Crystal record: Ir7Rh3 (C2/m)

The starting structure is a calculated one from the Alexandria database (agm005536043).

The geometry is from r2SCAN (our DFT code, 500 eV cutoff) under symmetry constraints. Single-point runs followed with the hybrid HSE06 (our DFT code). Values from PBEsol (our DFT code) and the machine-learned potential MACE-MPA-0 follow a separate relaxation.

Computing times, on virtual CPUs of a shared AMD EPYC server
Method | k-points | One run
r2SCAN (our DFT code) | 9×9×6 | 80 s on 2 CPUs
r2SCAN (VASP) | 9×9×6 | not given
PBEsol (our DFT code) | 9×9×6 | 1.8 min on 1 CPU
OFR2 (VASP) | 9×9×6 | not given
HSE06 (our DFT code) | 9×9×6 | 58 s on 16 CPUs
MACE-MPA-0 | n/a | under 1 s on 1 CPU
One run is the wall time to compute the 10-atom cell from scratch, at fixed geometry with those k-points, plus any analysis of its bands, orbitals and charges, which differs between methods.

HSE06 tends to make a metal's bands too wide and its moments too large, so a GGA is often nearer to measurement. The density of states is a broadened average over interpolated bands, and can be 20% or more from the value at the Fermi level itself.

{"space_group": "C2/m (No. 12)", "abc_angstrom": [13.809, 3.831, 5.414], "angles": [90, 101.27, 90], "sites": [["Rh", "2a", 0, 0, 0], ["Rh", "4i", 0.1989, 0, 0.5995], ["Ir", "2c", 0, 0, 0.5], ["Ir", "4i", 0.2003, 0, 0.0999], ["Ir", "4i", 0.3991, 0, 0.1994], ["Ir", "4i", 0.5995, 0, 0.2992]]}

Property | r2SCAN | HSE06 | PBEsol | MACE-MPA-0
Formation energy (eV/atom) | −0.014 | n/a | −0.015 | −0.013
Volume per atom (Å³) | 14.04 | n/a | 13.87 | 14.27
Bulk modulus (GPa) | n/a | n/a | 362 | 398
Density of states at E_F (states/eV per atom) | 0.99 | 0.78 | 1.00 | n/a
Shear modulus (GPa) | n/a | n/a | 222 | 209
Debye temperature from elasticity (K) | n/a | n/a | 460 | 450
Highest phonon at Γ (cm⁻¹) | n/a | n/a | 220 | 200

It has no band gap in r2SCAN, and the states at the Fermi level are mainly Ir d and Rh d. It has none in HSE06 either.

At 0 K, PBEsol finds no imaginary vibration at the zone centre.